Relaxed structures: SnGe2Si2

Biaxial strain was applied to SnGe2Si2 in the (0001) plane. Positive strain is tensile. The atoms and the rest of the lattice relaxed, so that the only stress is the imposed one.

SnGe2Si2 (R3m), unstable to distortion according to a learned potential, relaxed in PBE (VASP):
{"group": "R3m", "cell": {"a": 4.073, "c": 51.135}, "sites": [["Ge", "3a", 0, 0, 0.2044], ["Ge", "3a", 0, 0, 0.2534], ["Ge", "3a", 0, 0, 0.3917], ["Ge", "3a", 0, 0, 0.6028], ["Si", "3a", 0, 0, 0.0438], ["Si", "3a", 0, 0, 0.6504], ["Si", "3a", 0, 0, 0.8564], ["Si", "3a", 0, 0, 0.9975], ["Sn", "3a", 0, 0, 0.4442], ["Sn", "3a", 0, 0, 0.8054]]}

SnGe2Si2 (R3m), -1.2% biaxial strain in the (0001) plane, relaxed in PBE (VASP):
{"group": "R3m", "cell": {"a": 4.024, "c": 51.468}, "sites": [["Ge", "3a", 0, 0, 0.397], ["Ge", "3a", 0, 0, 0.6082], ["Ge", "3a", 0, 0, 0.7468], ["Ge", "3a", 0, 0, 0.7953], ["Si", "3a", 0, 0, 0.0024], ["Si", "3a", 0, 0, 0.1438], ["Si", "3a", 0, 0, 0.3497], ["Si", "3a", 0, 0, 0.9564], ["Sn", "3a", 0, 0, 0.1943], ["Sn", "3a", 0, 0, 0.556]]}

SnGe2Si2 (R3m), -2.4% biaxial strain in the (0001) plane, relaxed in PBE (VASP):
{"group": "R3m", "cell": {"a": 3.975, "c": 51.943}, "sites": [["Ge", "3a", 0, 0, 0.3968], ["Ge", "3a", 0, 0, 0.6082], ["Ge", "3a", 0, 0, 0.7469], ["Ge", "3a", 0, 0, 0.795], ["Si", "3a", 0, 0, 0.0024], ["Si", "3a", 0, 0, 0.1437], ["Si", "3a", 0, 0, 0.35], ["Si", "3a", 0, 0, 0.9568], ["Sn", "3a", 0, 0, 0.1937], ["Sn", "3a", 0, 0, 0.5564]]}

SnGe2Si2 (R3m), -3.6% biaxial strain in the (0001) plane, relaxed in PBE (VASP) (doubtful: this method may have relaxed the cell to another structure than the given one):
{"group": "R3m", "cell": {"a": 3.926, "c": 54.13}, "sites": [["Ge", "3a", 0, 0, 0.2081], ["Ge", "3a", 0, 0, 0.2543], ["Ge", "3a", 0, 0, 0.3882], ["Ge", "3a", 0, 0, 0.604], ["Si", "3a", 0, 0, 0.04], ["Si", "3a", 0, 0, 0.6489], ["Si", "3a", 0, 0, 0.8598], ["Si", "3a", 0, 0, 0.9962], ["Sn", "3a", 0, 0, 0.44], ["Sn", "3a", 0, 0, 0.8104]]}

SnGe2Si2 (R3m), -3.6% biaxial strain in the (0001) plane, other dimensions held, relaxed in PBE (VASP):
{"group": "R3m", "cell": {"a": 3.926, "c": 51.135}, "sites": [["Ge", "3a", 0, 0, 0.2051], ["Ge", "3a", 0, 0, 0.2531], ["Ge", "3a", 0, 0, 0.3917], ["Ge", "3a", 0, 0, 0.6032], ["Si", "3a", 0, 0, 0.0432], ["Si", "3a", 0, 0, 0.6501], ["Si", "3a", 0, 0, 0.8565], ["Si", "3a", 0, 0, 0.9975], ["Sn", "3a", 0, 0, 0.4433], ["Sn", "3a", 0, 0, 0.8065]]}
